Relaxed structures: Ti4CN3

In Ti4CN3, every Ti atom was replaced by Si, Zr, Nb or Hf. Each began in the structure of Ti4CN3, and the atoms and the lattice relaxed within its symmetry.

Ti4CN3 (Cmmm), relaxed in MS0 (VASP):
{"group": "Cmmm", "cell": {"a": 6.035, "b": 8.537, "c": 3.01}, "sites": [["C", "2a", 0, 0, 0], ["N", "2b", 0, 0.5, 0], ["N", "4f", 0.25, 0.25, 0.5], ["Ti", "4h", 0.2477, 0, 0.5], ["Ti", "4i", 0, 0.2476, 0]]}

Si4CN3 (Cmmm), unstable to distortion according to a learned potential, relaxed in PBEsol (Quantum ESPRESSO):
{"group": "Cmmm", "cell": {"a": 5.89, "b": 8.289, "c": 2.948}, "sites": [["C", "2a", 0, 0, 0], ["N", "2b", 0, 0.5, 0], ["N", "4f", 0.25, 0.25, 0.5], ["Si", "4h", 0.2422, 0, 0.5], ["Si", "4i", 0, 0.2467, 0]]}

Si4CN3 (Cmmm), unstable to distortion according to a learned potential, relaxed in MS0 (VASP):
{"group": "Cmmm", "cell": {"a": 5.913, "b": 8.305, "c": 2.959}, "sites": [["C", "2a", 0, 0, 0], ["N", "2b", 0, 0.5, 0], ["N", "4f", 0.25, 0.25, 0.5], ["Si", "4h", 0.2413, 0, 0.5], ["Si", "4i", 0, 0.2471, 0]]}

Zr4CN3 (Cmmm), relaxed in MS0 (VASP):
{"group": "Cmmm", "cell": {"a": 6.53, "b": 9.229, "c": 3.262}, "sites": [["C", "2a", 0, 0, 0], ["N", "2b", 0, 0.5, 0], ["N", "4f", 0.25, 0.25, 0.5], ["Zr", "4h", 0.2468, 0, 0.5], ["Zr", "4i", 0, 0.2476, 0]]}

Nb4CN3 (Cmmm), relaxed in MS0 (VASP):
{"group": "Cmmm", "cell": {"a": 6.267, "b": 8.849, "c": 3.126}, "sites": [["C", "2a", 0, 0, 0], ["N", "2b", 0, 0.5, 0], ["N", "4f", 0.25, 0.25, 0.5], ["Nb", "4h", 0.2362, 0, 0.5], ["Nb", "4i", 0, 0.2408, 0]]}

Hf4CN3 (Cmmm), relaxed in MS0 (VASP):
{"group": "Cmmm", "cell": {"a": 6.412, "b": 9.061, "c": 3.203}, "sites": [["C", "2a", 0, 0, 0], ["Hf", "4h", 0.2459, 0, 0.5], ["Hf", "4i", 0, 0.2472, 0], ["N", "2b", 0, 0.5, 0], ["N", "4f", 0.25, 0.25, 0.5]]}

Hf4CN3 (Cmmm), held on the lattice of Ti4CN3, relaxed in MS0 (VASP):
{"group": "Cmmm", "cell": {"a": 6.035, "b": 8.537, "c": 3.01}, "sites": [["C", "2a", 0, 0, 0], ["Hf", "4h", 0.2484, 0, 0.5], ["Hf", "4i", 0, 0.2488, 0], ["N", "2b", 0, 0.5, 0], ["N", "4f", 0.25, 0.25, 0.5]]}
